Hf2VC2N (Imm2)

This crystal was modelled from Hf2NbC2N (Imm2; itself made from HfC by substitution) by replacing Nb by V.

How was it computed?
The geometry is from r2SCAN (our DFT code, 500 eV cutoff) under symmetry constraints. Single-point runs followed with RPA@r2SCAN (VASP). Values from the hybrid HSE06 (our DFT code) and PBEsol (our DFT code) follow a separate relaxation.

Computing times, on virtual CPUs of a shared AMD EPYC server
Method | k-points | One run
r2SCAN (our DFT code) | 13×13×13 | 2.8 min on 1 CPU
r2SCAN (VASP) | 13×13×13 | not given
PBEsol (our DFT code) | 13×13×13 | 1.9 min on 1 CPU
MS-PBEl (VASP) | 13×13×13 | not given
r2SCAN+SOC (our DFT code) | 13×13×13 | 2.5 min on 4 CPUs
HSE06 (our DFT code) | 11×11×11 | 55 s on 12 CPUs
RPA@r2SCAN (VASP) | n/a | not given
PBEsol+DMFT (w2dynamics) | 12×12×12 | not given
One run is the wall time to compute the 6-atom cell from scratch, at fixed geometry with those k-points, plus any analysis of its bands, orbitals and charges, which differs between methods. The RPA's time for a cell covers about twenty starts of its program, on the primitive cell and several k-meshes, which count as one run. DMFT's k-points and times are for primitive cells, which can have fewer atoms, and one run covers its bands and all the iterations of its loop.

The formation energy's elemental references include diamond-cubic C. The RPA's numerical error is about 5 meV per atom in a crystal with a clear gap and 15 in one without, or at times three times that, so it doesn't resolve smaller differences. HSE06 tends to make a metal's bands too wide and its moments too large, so a GGA is often nearer to measurement. The density of states is a broadened average over interpolated bands, and can be 20% or more from the value at the Fermi level itself.

Where are the atoms?
The crystal is orthorhombic (Imm2). Its primitive cell in fractional coordinates:
a, b, c = 3.18, 4.439, 5.482 Å; α, β, γ = 113.88°, 106.86°, 90°
C 0.9994 0.4994 0.9987
C 0.3421 0.8421 0.6842
N 0.6653 0.1653 0.3305
V 0.9907 0.9907 0.9814
Hf 0.3355 0.3355 0.671
Hf 0.6671 0.6671 0.3341

What is known of its stability?
At 0 K, the machine-learned potential PET-MAD-S 1.6 finds no imaginary vibration in a supercell of 48 atoms.

What does the calculation predict?
Formation energy (eV/atom): r2SCAN gives −1.131, HSE06 gives −1.025, PBEsol gives −1.046, RPA@r2SCAN gives −1.054
Volume per atom (Å³): r2SCAN gives 11.19, HSE06 gives 11.08, PBEsol gives 10.95
Density of states at E_F (states/eV per atom): r2SCAN gives 0.39, HSE06 gives 0.30, PBEsol gives 0.39

It has no band gap in r2SCAN, and the states at the Fermi level are mainly V d. It has none in HSE06 either. Dynamical mean-field theory (PBEsol+DMFT in w2dynamics; U = 5.8 eV and J = 0.64 eV on V d; a static U of 6 eV on N p) describes the paramagnet at 600 K. Such results depend on U and J, and some true Mott insulators stay metals. The paramagnet is a Fermi liquid. It has a mass enhancement of 1.3 and no large unscreened d moment.